Relaxed structures: Li

One point defect at a time was put into pure Li: Li vacancy; Li interstitial. The perfect cell has 54 atoms. Its lattice was held, and the atoms relaxed.

A neutral Li vacancy in Li (Im-3m), 54-atom cell, relaxed in PBEsol (VASP):
{"group": "Pm-3m", "cell": {"a": 10.335}, "sites": [["Li", "1b", 0.5, 0.5, 0.5], ["Li", "6e", 0, 0, 0.3455], ["Li", "6f", 0.1652, 0.5, 0.5], ["Li", "8g", 0.1555, 0.1555, 0.1555], ["Li", "8g", 0.3287, 0.3287, 0.3287], ["Li", "12i", 0, 0.3307, 0.3307], ["Li", "12j", 0.1677, 0.1677, 0.5]]}

A neutral Li interstitial in Li (Im-3m), 54-atom cell, relaxed in PBEsol (VASP):
{"group": "P-1", "cell": {"a": 10.335, "b": 10.335, "c": 10.335, "alpha": 90.0, "beta": 90.0, "gamma": 90.0}, "sites": [["Li", "1b", 0, 0, 0.5], ["Li", "2i", 0.0004, 0.3397, 0.5011], ["Li", "2i", 0.0023, 0.6674, 0.8314], ["Li", "2i", 0.0023, 0.6708, 0.1713], ["Li", "2i", 0.0037, 0.0027, 0.8374], ["Li", "2i", 0.1427, 0.1515, 0.6475], ["Li", "2i", 0.1603, 0.4939, 0.9955], ["Li", "2i", 0.1619, 0.8333, 0.6622], ["Li", "2i", 0.1628, 0.1636, 0.3309], ["Li", "2i", 0.1657, 0.8337, 0.0013], ["Li", "2i", 0.1676, 0.4994, 0.3319], ["Li", "2i", 0.1692, 0.1725, 0.0059], ["Li", "2i", 0.1701, 0.837, 0.3358], ["Li", "2i", 0.1727, 0.5012, 0.6736], ["Li", "2i", 0.2976, 0.2849, 0.791], ["Li", "2i", 0.3286, 0.3281, 0.4979], ["Li", "2i", 0.3286, 0.9972, 0.8288], ["Li", "2i", 0.33, 0.6602, 0.1595], ["Li", "2i", 0.3305, 0.6663, 0.5026], ["Li", "2i", 0.3334, 0.0021, 0.1653], ["Li", "2i", 0.3338, 0.006, 0.5061], ["Li", "2i", 0.3362, 0.6773, 0.8349], ["Li", "2i", 0.3411, 0.3374, 0.1723], ["Li", "2i", 0.425, 0.4389, 0.929], ["Li", "2i", 0.4892, 0.8316, 0.3328], ["Li", "2i", 0.4954, 0.165, 0.9935], ["Li", "2i", 0.4956, 0.4938, 0.6609], ["Li", "2i", 0.4998, 0.1643, 0.3365]]}
